Relaxed structures: BaSr2Ru3O9

A uniaxial stress strained BaSr2Ru3O9 along [100]. Positive strain is tensile. The atoms and the rest of the lattice relaxed, so that the only stress is the imposed one.

BaSr2Ru3O9 (P4/mmm), spin-polarized, unstable to distortion according to a learned potential, relaxed in PBE (VASP):
{"group": "P4/mmm", "cell": {"a": 3.994, "c": 11.963}, "sites": [["Ba", "1d", 0.5, 0.5, 0.5], ["O", "1b", 0, 0, 0.5], ["O", "2f", 0, 0.5, 0], ["O", "2g", 0, 0, 0.1657], ["O", "4i", 0, 0.5, 0.3257], ["Ru", "1a", 0, 0, 0], ["Ru", "2g", 0, 0, 0.3308], ["Sr", "2h", 0.5, 0.5, 0.1652]]}

BaSr2Ru3O9 (P4/mmm), -1% uniaxial strain along [100], spin-polarized, relaxed in PBE (VASP):
{"group": "Pmmm", "cell": {"a": 3.96, "b": 4.007, "c": 12.004}, "sites": [["Ba", "1h", 0.5, 0.5, 0.5], ["O", "1b", 0.5, 0, 0], ["O", "1c", 0, 0, 0.5], ["O", "1e", 0, 0.5, 0], ["O", "2q", 0, 0, 0.1642], ["O", "2r", 0, 0.5, 0.3244], ["O", "2s", 0.5, 0, 0.3252], ["Ru", "1a", 0, 0, 0], ["Ru", "2q", 0, 0, 0.3301], ["Sr", "2t", 0.5, 0.5, 0.1647]]}

BaSr2Ru3O9 (P4/mmm), -2% uniaxial strain along [100], spin-polarized, relaxed in PBE (VASP):
{"group": "Pmmm", "cell": {"a": 3.92, "b": 4.014, "c": 12.046}, "sites": [["Ba", "1h", 0.5, 0.5, 0.5], ["O", "1b", 0.5, 0, 0], ["O", "1c", 0, 0, 0.5], ["O", "1e", 0, 0.5, 0], ["O", "2q", 0, 0, 0.164], ["O", "2r", 0, 0.5, 0.3239], ["O", "2s", 0.5, 0, 0.3257], ["Ru", "1a", 0, 0, 0], ["Ru", "2q", 0, 0, 0.3298], ["Sr", "2t", 0.5, 0.5, 0.1646]]}

BaSr2Ru3O9 (P4/mmm), -3% uniaxial strain along [100], spin-polarized, relaxed in PBE (VASP) (doubtful):
{"group": "Pmmm", "cell": {"a": 3.88, "b": 4.025, "c": 12.092}, "sites": [["Ba", "1h", 0.5, 0.5, 0.5], ["O", "1b", 0.5, 0, 0], ["O", "1c", 0, 0, 0.5], ["O", "1e", 0, 0.5, 0], ["O", "2q", 0, 0, 0.1639], ["O", "2r", 0, 0.5, 0.3232], ["O", "2s", 0.5, 0, 0.3265], ["Ru", "1a", 0, 0, 0], ["Ru", "2q", 0, 0, 0.3297], ["Sr", "2t", 0.5, 0.5, 0.1644]]}

BaSr2Ru3O9 (P4/mmm), -3% uniaxial strain along [100], other dimensions held, spin-polarized, relaxed in PBE (VASP):
{"group": "Pmmm", "cell": {"a": 3.88, "b": 4.0, "c": 11.969}, "sites": [["Ba", "1h", 0.5, 0.5, 0.5], ["O", "1b", 0.5, 0, 0], ["O", "1c", 0, 0, 0.5], ["O", "1e", 0, 0.5, 0], ["O", "2q", 0, 0, 0.1641], ["O", "2r", 0, 0.5, 0.3235], ["O", "2s", 0.5, 0, 0.3262], ["Ru", "1a", 0, 0, 0], ["Ru", "2q", 0, 0, 0.3299], ["Sr", "2t", 0.5, 0.5, 0.1645]]}
